Relaxed structures: InAs

Films of InAs with (110) faces were cut to different thicknesses. Each has the bulk's composition, and bare surfaces. The in-plane lattice was held at the bulk's, and all atoms relaxed.

The (110) surface of InAs (F-43m), 6.6 Å film, relaxed in PBE (VASP):
6
Lattice="6.1901 0 0 0 4.3771 0 0 0 17.3771" pbc="T T F"
As 3.129 2.189 6.251
In 1.77 0 6.891
As 5.965 0 8.689
In 4.355 2.189 8.689
In 1.77 0 10.486
As 3.129 2.189 11.126

The (110) surface of InAs (F-43m), 8.8 Å film, relaxed in PBE (VASP):
8
Lattice="6.1901 0 0 0 4.3771 0 0 0 19.5656" pbc="T T F"
As 3.115 2.189 6.224
In 1.835 0 7.022
In 4.486 2.189 8.533
As 6.04 0 8.773
As 2.945 2.189 10.793
In 1.391 0 11.032
In 4.93 2.189 12.543
As 0.02 0 13.342

The (110) surface of InAs (F-43m), 10.9 Å film, relaxed in PBE (VASP):
10
Lattice="6.1901 0 0 0 4.3771 0 0 0 21.7542" pbc="T T F"
As 3.172 2.189 6.251
In 1.868 0 6.984
In 4.488 2.189 8.605
As 6.046 0 8.701
In 1.436 0 10.877
As 3.009 2.189 10.877
As 6.046 0 13.053
In 4.488 2.189 13.149
In 1.868 0 14.771
As 3.172 2.189 15.503

The (110) surface of InAs (F-43m), 13.1 Å film, relaxed in PBE (VASP):
12
Lattice="6.1901 0 0 0 4.3771 0 0 0 23.9427" pbc="T T F"
As 3.173 2.189 6.237
In 1.884 0 7.007
In 4.525 2.189 8.563
As 6.073 0 8.741
As 3.01 2.189 10.816
In 1.452 0 10.944
In 4.547 2.189 12.998
As 6.105 0 13.127
As 2.978 2.189 15.202
In 1.43 0 15.379
In 4.979 2.189 16.936
As 0.078 0 17.706
